Relaxed structures: Fe2Co

Biaxial strain was applied to Fe2Co in the (0001) plane. Positive strain is tensile. The atoms and the rest of the lattice relaxed, so that the only stress is the imposed one.

Fe2Co (R32), -0.75% biaxial strain in the (0001) plane, relaxed in PBEsol (VASP):
{"group": "R32", "cell": {"a": 4.167, "c": 11.606}, "sites": [["Co", "6c", 0, 0, 0.3332], ["Fe", "3a", 0, 0, 0], ["Fe", "9e", 0, 0.6672, 0.5]]}

Fe2Co (R32), -1.5% biaxial strain in the (0001) plane, relaxed in PBEsol (VASP):
{"group": "R32", "cell": {"a": 4.135, "c": 11.653}, "sites": [["Co", "6c", 0, 0, 0.3331], ["Fe", "3a", 0, 0, 0], ["Fe", "9e", 0, 0.6673, 0.5]]}

Fe2Co (R32), -2.25% biaxial strain in the (0001) plane, relaxed in PBEsol (VASP):
{"group": "R32", "cell": {"a": 4.104, "c": 11.7}, "sites": [["Co", "6c", 0, 0, 0.3331], ["Fe", "3a", 0, 0, 0], ["Fe", "9e", 0, 0.6674, 0.5]]}

Fe2Co (R32), -2.25% biaxial strain in the (0001) plane, other dimensions held, relaxed in PBEsol (VASP):
{"group": "R32", "cell": {"a": 4.104, "c": 11.56}, "sites": [["Co", "6c", 0, 0, 0.3331], ["Fe", "3a", 0, 0, 0], ["Fe", "9e", 0, 0.6673, 0.5]]}
